Relaxed structures: CsTiTe2

One point defect at a time was put into CsTiTe2: Ti vacancy; Te-on-Ti antisite; Cs interstitial. The perfect cell has 32 atoms. Its lattice was held, and the atoms relaxed.

CsTiTe2 (C2/c), spin-polarized, relaxed in r2SCAN:
{"group": "C2/c", "cell": {"a": 8.326, "b": 13.767, "c": 6.483, "beta": 112.82}, "sites": [["Cs", "4e", 0, 0.1441, 0.25], ["Te", "8f", 0.1979, 0.3918, 0.103], ["Ti", "4e", 0, 0.4979, 0.75]]}

A neutral Ti vacancy in CsTiTe2 (C2/c), 32-atom cell, spin-polarized, relaxed in r2SCAN:
{"group": "C2", "cell": {"a": 17.922, "b": 13.767, "c": 12.397, "beta": 116.4}, "sites": [["Cs", "2a", 0, 0.0834, 0], ["Cs", "2b", 0, 0.5891, 0.5], ["Cs", "4c", 0.1206, 0.7988, 0.855], ["Cs", "4c", 0.1261, 0.2887, 0.3732], ["Cs", "4c", 0.2351, 0.0754, 0.7353], ["Te", "4c", 0.0041, 0.0428, 0.6915], ["Te", "4c", 0.0134, 0.5492, 0.1891], ["Te", "4c", 0.1104, 0.3311, 0.6879], ["Te", "4c", 0.1205, 0.8294, 0.1864], ["Te", "4c", 0.1354, 0.3333, 0.0614], ["Te", "4c", 0.1389, 0.8244, 0.5497], ["Te", "4c", 0.2397, 0.5394, 0.57], ["Te", "4c", 0.2415, 0.0494, 0.0629], ["Ti", "2a", 0, 0.444, 0], ["Ti", "4c", 0.1213, 0.9322, 0.3749], ["Ti", "4c", 0.1224, 0.4394, 0.8742], ["Ti", "4c", 0.2459, 0.4387, 0.7553]]}

A neutral Ti vacancy in CsTiTe2 (C2/c), 32-atom cell, spin-polarized, relaxed in PBEsol:
{"group": "C2", "cell": {"a": 17.592, "b": 13.411, "c": 12.151, "beta": 117.58}, "sites": [["Cs", "2a", 0, 0.082, 0], ["Cs", "2b", 0, 0.5889, 0.5], ["Cs", "4c", 0.1197, 0.7994, 0.8558], ["Cs", "4c", 0.1266, 0.2884, 0.3729], ["Cs", "4c", 0.2345, 0.0755, 0.7356], ["Te", "4c", 0.0058, 0.0456, 0.6911], ["Te", "4c", 0.0164, 0.5506, 0.1919], ["Te", "4c", 0.1072, 0.3287, 0.6835], ["Te", "4c", 0.1187, 0.8252, 0.1858], ["Te", "4c", 0.1376, 0.3306, 0.0623], ["Te", "4c", 0.1395, 0.8228, 0.5538], ["Te", "4c", 0.2361, 0.5431, 0.5652], ["Te", "4c", 0.2391, 0.0523, 0.061], ["Ti", "2a", 0, 0.4429, 0], ["Ti", "4c", 0.1227, 0.44, 0.8725], ["Ti", "4c", 0.1228, 0.9329, 0.3759], ["Ti", "4c", 0.2459, 0.4384, 0.7535]]}

A neutral Te-on-Ti antisite in CsTiTe2 (C2/c), 32-atom cell, spin-polarized, relaxed in r2SCAN:
32
Lattice="6.6647 6.8836 -5.9898 6.6647 -6.8836 -5.9898 -3.3234 0 -11.9433" pbc="T T T"
Cs 8.006 2.158 -19.573
Te 9.481 -1.182 -18.638
Te 4.709 1.538 -17.294
Ti 11.281 -0.057 -17.01
Cs 6.631 -2.055 -16.414
Cs 2.659 4.975 -16.413
Ti 2.714 0.024 -16.339
Te 9.229 1.437 -15.77
Te 4.754 -5.256 -15.62
Te 0.684 1.489 -15.391
Te 3.405 -1.425 -14.192
Ti 9.856 0.059 -13.653
Cs 5.628 1.753 -13.457
Te 5.628 5.474 -13.457
Ti 1.401 0.059 -13.26
Te 7.852 -1.425 -12.721
Te -0.537 -1.426 -12.22
Te 10.573 1.489 -11.522
Te 6.503 -5.256 -11.294
Te 2.028 1.437 -11.143
Ti 8.543 0.024 -10.574
Cs 4.626 -2.055 -10.499
Ti -0.025 -0.057 -9.903
Te 6.548 1.538 -9.619
Te 5.129 5.457 -8.703
Te 9.203 -1.477 -8.476
Te 1.776 -1.182 -8.275
Cs 7.29 -4.913 -7.485
Ti 7.29 0.087 -7.485
Cs 3.25 2.158 -7.341
Te 5.377 -1.477 -6.494
Cs 1.933 -1.909 -4.51

A neutral Te-on-Ti antisite in CsTiTe2 (C2/c), 32-atom cell, spin-polarized, relaxed in PBEsol:
32
Lattice="6.4832 6.7057 -5.9443 6.4832 -6.7057 -5.9443 -3.1325 0 -11.7408" pbc="T T T"
Cs 7.838 2.116 -19.35
Te 9.216 -1.177 -18.463
Te 4.712 1.537 -17.062
Ti 11.005 -0.064 -16.822
Cs 6.516 -2.026 -16.201
Cs 2.662 4.846 -16.215
Ti 2.736 0.041 -16.099
Te 8.959 1.402 -15.629
Te 4.628 -5.127 -15.417
Te 0.74 1.509 -15.161
Te 3.433 -1.429 -14.007
Ti 9.609 0.056 -13.515
Cs 5.532 1.738 -13.291
Te 5.532 5.38 -13.291
Ti 1.454 0.056 -13.068
Te 7.63 -1.429 -12.576
Te -0.474 -1.418 -12.049
Te 10.324 1.509 -11.422
Te 6.435 -5.127 -11.166
Te 2.104 1.402 -10.954
Ti 8.327 0.041 -10.483
Cs 4.547 -2.026 -10.382
Ti 0.059 -0.064 -9.761
Te 6.351 1.537 -9.521
Te 5.054 5.288 -8.59
Te 8.971 -1.473 -8.415
Te 1.847 -1.177 -8.12
Cs 7.098 -4.796 -7.421
Ti 7.098 0.093 -7.421
Cs 3.225 2.116 -7.233
Te 5.224 -1.473 -6.427
Cs 1.918 -1.86 -4.423

A neutral Cs interstitial in CsTiTe2 (C2/c), 32-atom cell, spin-polarized, relaxed in r2SCAN:
33
Lattice="6.6647 6.8836 -5.9898 6.6647 -6.8836 -5.9898 -3.3234 0 -11.9433" pbc="T T T"
Te 6.088 -1.331 -20.38
Cs 8.163 1.979 -19.438
Te 4.725 1.5 -17.296
Cs 6.604 -1.897 -16.564
Ti 11.092 0.328 -16.479
Cs 2.644 4.895 -16.485
Ti 2.806 -0.136 -16.416
Te 4.741 -5.493 -15.72
Te 0.752 1.365 -15.589
Te 8.935 1.654 -15.628
Te 3.542 -1.609 -14.304
Ti 1.406 -0.213 -13.535
Cs 5.545 1.894 -13.475
Ti 9.86 0.428 -13.442
Te -0.635 -1.68 -12.667
Te 7.977 -1.35 -12.658
Te 3.583 5.485 -12.427
Te 6.367 -5.137 -11.65
Te 2.096 1.265 -11.453
Te 10.438 1.808 -11.242
Cs 4.409 -1.975 -10.479
Ti 0.055 -0.207 -10.545
Ti 8.52 0.126 -10.5
Te 6.372 1.47 -9.549
Cs 3.34 3.699 -9.264
Te 0.728 -1.683 -8.42
Te 5.515 6.209 -8.228
Ti -1.139 0.049 -7.551
Cs 7.685 -4.683 -7.548
Ti 7.335 0.046 -7.48
Cs 3.022 0.891 -7.138
Te 5.534 -1.71 -6.544
Cs 1.665 -2.001 -4.467

A neutral Cs interstitial in CsTiTe2 (C2/c), 32-atom cell, spin-polarized, relaxed in PBEsol:
33
Lattice="6.4832 6.7057 -5.9443 6.4832 -6.7057 -5.9443 -3.1325 0 -11.7408" pbc="T T T"
Te 6.079 -1.319 -20.098
Cs 8.017 1.946 -19.187
Te 4.749 1.508 -17.055
Cs 6.472 -1.868 -16.373
Ti 10.816 0.318 -16.313
Cs 2.659 4.75 -16.27
Ti 2.851 -0.118 -16.174
Te 4.628 -5.31 -15.511
Te 8.673 1.616 -15.454
Te 3.56 -1.603 -14.092
Ti 1.427 -0.228 -13.357
Ti 9.623 0.403 -13.304
Cs 5.418 1.842 -13.281
Te -0.608 -1.662 -12.482
Te 7.762 -1.352 -12.509
Te 3.506 5.304 -12.271
Te 6.248 -4.974 -11.515
Te 2.109 1.27 -11.322
Te 10.264 1.751 -11.136
Ti 0.099 -0.187 -10.403
Ti 8.326 0.125 -10.391
Cs 4.316 -1.91 -10.326
Te 6.216 1.472 -9.448
Cs 3.258 3.624 -9.125
Te 0.77 -1.687 -8.326
Te 5.451 6.054 -8.146
Cs 7.528 -4.549 -7.463
Ti -1.06 0.038 -7.438
Ti 7.157 0.049 -7.401
Cs 2.988 0.87 -7.07
Te 5.393 -1.71 -6.461
Cs 1.674 -1.95 -4.455
Te 3.943 1.37 -3.635
